Crystal record: Cr5Si (Cmmm)

The starting structure is a calculated one from the Alexandria database (agm003197100).

How was it computed?
VASP relaxed the cell in r2SCAN, with PBE PAW potentials (Si, Cr), a 500 eV cutoff, Gaussian smearing of 0.1 eV. That geometry also served for RPA@r2SCAN (VASP). A copy was also relaxed with PBEsol (GPAW) and the machine-learned potential SevenNet-l3i5.

Computing times, on virtual CPUs of a shared Intel Xeon server
Method | k-points | One run
r2SCAN (VASP) | 11×11×10 | not given
r2SCAN (GPAW) | 11×11×10 | 8.2 min on 8 CPUs
PBEsol (GPAW) | 11×11×10 | 2.8 min on 8 CPUs
SCAN (VASP) | 11×11×10 | not given
MN15-L (VASP) | 11×11×10 | not given
RPA@r2SCAN (VASP) | n/a | not given
SevenNet-l3i5 | n/a | under 1 s on 1 CPU
One run is the wall time to compute the 6-atom cell from scratch, at fixed geometry with those k-points, plus any analysis of its bands, orbitals and charges, which differs between methods. The RPA's time for a cell covers about twenty starts of its program, on the primitive cell and several k-meshes, which count as one run.

The properties listed below are for a state with no moment on Cr. The RPA's numerical error is about 5 meV per atom in a crystal with a clear gap and 15 in one without, or at times three times that, so it doesn't resolve smaller differences. Its formation energies count from magnetic elements whose own energies can be 0.1 to 0.2 eV per atom off. The density of states is a broadened average over interpolated bands, and can be 20% or more from the value at the Fermi level itself.

Where are the atoms?
data_Cr5Si
_symmetry_space_group_name_H-M 'Cmmm'
_symmetry_Int_Tables_number 65
_cell_length_a 3.964
_cell_length_b 8.517
_cell_length_c 3.992
_cell_angle_alpha 90
_cell_angle_beta 90
_cell_angle_gamma 90
loop_
_atom_site_label
_atom_site_fract_x
_atom_site_fract_y
_atom_site_fract_z
Si1 0 0.5 0.5
Cr1 0 0 0
Cr2 0 0.3289 0
Cr3 0 0.1757 0.5

What does the calculation predict?
Property | Method and value
Formation energy (eV/atom) | r2SCAN gives 0.042, RPA@r2SCAN gives −0.123, SevenNet-l3i5 gives −0.159
Volume per atom (Å³) | r2SCAN gives 11.23, PBEsol gives 11.19, SevenNet-l3i5 gives 11.70
Bulk modulus (GPa) | SevenNet-l3i5 gives 199
Density of states at E_F (states/eV per atom) | r2SCAN gives 0.43, PBEsol gives 0.53

It has no band gap in r2SCAN, and the states at the Fermi level are mainly Cr d.

What is known of its stability?
At 0 K, SevenNet-l3i5 finds no imaginary vibration in a supercell of 48 atoms. In r2SCAN it is unstable against its elements.